Magnetic moments of Gd3Ga2Al10 (Imm2)

The starting structure is that of PrAl4 (Imm2), with Pr replaced by Gd, and the Al on one of its sites replaced by Ga.

VASP relaxed the atoms and the lattice in PBE+U, with PBE PAW potentials (Al, Ga_d, Gd), a 520 eV cutoff, Gaussian smearing of 0.1 eV, U = 6 eV on Gd f and 7×7×7 k-points along the computed cell's own vectors. The spins are collinear and spin–orbit coupling is left out, so no moment has an orbital part. An atom's moment is the part within a sphere round it, so the atoms' moments needn't add up to the cell's. In a test, a search of spin orders like the one below ended with antiparallel spins for three in four known antiferromagnets, and with parallel ones for seven in eight ferromagnets.

Computing times, on virtual CPUs of a shared server
Method | k-points | Work | Runs | Total CPU time
PBE+U (VASP) | 7×7×7 | 1 cell of 15 atoms, relaxed | 13 | 68 h
A total includes any relaxation, mostly from another method's geometry, and further runs for band edges, spin states, other properties or references, whose cells and meshes can differ.

The PBE+U formation energy is against the pure elements, each relaxed by the same method, and has no fitted corrections. In a test on known compounds, such values lay typically 0.05 eV per atom from measured enthalpies, and over 0.18 in one case of ten. It doesn't show whether the crystal is stable against other compounds.

The crystal is orthorhombic, Imm2 (No. 44), with a = 4.170 Å, b = 12.892 Å, c = 11.321 Å. These and the sites are of the conventional cell, and the computed one has 15 atoms.

Element | Site | Position | Spin moment in PBE+U (μB)
Al | 2a | 0, 0, 0.3839 | 0.00
Al | 2a | 0, 0, 0.6046 | 0.00
Al | 2b | 0, 1/2, 0.2505 | −0.01
Al | 2b | 1/2, 0, 0.2429 | −0.01
Al | 4d | 0, 0.3344, 0.3909 | 0.00
Al | 4d | 0, 0.3297, 0.6130 | 0.00
Al | 4d | 0, 0.1601, 0.7474 | −0.01
Ga | 4d | 0, 0.1695, 0.2539 | −0.01
Gd | 2a | 0, 0, 0.9987 | 6.95
Gd | 4d | 0, 0.3346, 0.9993 | 6.95

Property | Method and value
Net spin moment of the 15-atom cell | PBE+U gives 22.01 μB
Formation energy | PBE+U gives −0.247 eV/atom
Volume | PBE+U gives 20.29 Å³ per atom

In PBE+U the state given has parallel spins, and no gap or one of under 0.1 eV. Its spins started with sizes of 7 μB on Gd. The crystal was first relaxed from a start with parallel spins, and one other pattern of signs was then tried at that geometry. The first state is the one given. The other had antiparallel spins that don't cancel, with a net moment of 7.36 μB for this cell, and lay 2 meV per atom of Gd above it. So small a difference leaves the true order open. The relaxation kept the symmetry of the atoms and their starting spins. Any distortions of under 0.02 Å were then averaged out.